Relaxed structures: ZrTiSe2Te2

In a sheet of ZrTiSe2Te2, every Ti atom was replaced by V, Sn or Hf. Each began in the structure of ZrTiSe2Te2, and the atoms and the in-plane lattice relaxed within its symmetry.

A sheet of ZrTiSe2Te2, relaxed in PBEsol (VASP):
6
Lattice="6.4249 0 0 0 3.6767 0 0 0 16.4223" pbc="T T F"
Se 4.388 0 6.518
Se 0.983 1.838 6.598
Ti 6.424 0 8.043
Zr 3.211 1.838 7.986
Te 2.08 0 9.913
Te 5.401 1.838 9.876

A sheet of ZrVSe2Te2, spin-polarized, relaxed in PBEsol (VASP):
6
Lattice="6.2796 0 0 0 3.6239 0 0 0 16.4039" pbc="T T F"
Se 4.305 0 6.483
Se 0.906 1.812 6.59
Zr 3.134 1.812 7.951
V 0.02 0 8.06
Te 2.035 0 9.923
Te 5.299 1.812 9.851

A sheet of ZrHfSe2Te2, held on the lattice of ZrTiSe2Te2, relaxed in PBEsol (VASP):
6
Lattice="6.4236 0 0 0 3.6759 0 0 0 16.4223" pbc="T T F"
Se 4.317 0 6.476
Se 1.058 1.838 6.49
Hf 6.419 0 8.025
Zr 3.212 1.838 8.025
Te 2.121 0 9.963
Te 5.356 1.838 9.955
